Hf3Ti2C2N3 (Imm2)

The starting structure is that of HfN (Fm-3m), with 2/5 of the Hf replaced by Ti and 2/5 of the N replaced by C in one ordered arrangement.

The geometry is from r2SCAN (our DFT code, 500 eV cutoff) under symmetry constraints. Single-point runs followed with the hybrid HSE12 (our DFT code). Values from PBEsol (our DFT code) and the machine-learned potential PET-OMat-S follow a separate relaxation.

Computing times, on virtual CPUs of a shared AMD EPYC server
Method | k-points | One run
r2SCAN (our DFT code) | 9×9×9 | 3 min on 1 CPU
r2SCAN (VASP) | 9×9×9 | not given
PBEsol (our DFT code) | 9×9×9 | 1.8 min on 1 CPU
r2SCAN+SOC (our DFT code) | 9×9×9 | 3.8 min on 2 CPUs
HSE06 (our DFT code) | 9×9×9 | 89 s on 12 CPUs
HSE12 (our DFT code) | 9×9×9 | 4 min on 12 CPUs
PET-OMat-S | n/a | under 1 s on 1 CPU
One run is the wall time to compute the 10-atom cell from scratch, at fixed geometry with those k-points, plus any analysis of its bands, orbitals and charges, which differs between methods.

The formation energy's elemental references include diamond-cubic C. HSE12 tends to make a metal's bands too wide and its moments too large, so a GGA is often nearer to measurement. HSE12 is a refit of the screened hybrid HSE06, with more exact exchange. The density of states is a broadened average over interpolated bands, and can be 20% or more from the value at the Fermi level itself.

The crystal is orthorhombic (Imm2). Its primitive cell in extended XYZ format, in Å:
10
Lattice="3.1592 0 0 0 4.4847 0 1.5796 2.2423 7.8725" pbc="T T T"
C 3.159 2.242 6.269
C 3.159 2.242 3.118
N 3.159 2.242 0.026
N 1.58 4.485 4.719
N 1.58 4.485 1.585
Ti 1.58 2.242 4.699
Ti 1.58 2.242 1.668
Hf 1.58 2.242 7.86
Hf 3.159 4.485 6.262
Hf 3.159 4.485 3.157

Property | r2SCAN | PBEsol | PET-OMat-S | HSE12
Formation energy (eV/atom) | −1.614 | −1.542 | −1.484 | n/a
Volume per atom (Å³) | 11.15 | 10.94 | 11.23 | n/a
Bulk modulus (GPa) | n/a | 269 | 244 | n/a
Density of states at E_F (states/eV per atom) | 0.30 | 0.30 | n/a | 0.22
Shear modulus (GPa) | n/a | 189 | 163 | n/a
Debye temperature from elasticity (K) | n/a | 627 | 585 | n/a
Highest phonon at Γ (cm⁻¹) | n/a | 661 | 635 | n/a

It has no band gap in r2SCAN, and the states at the Fermi level are mainly Ti d and Hf d. It has none in HSE06 or HSE12 either.

At 0 K, PBEsol finds no imaginary vibration at the zone centre.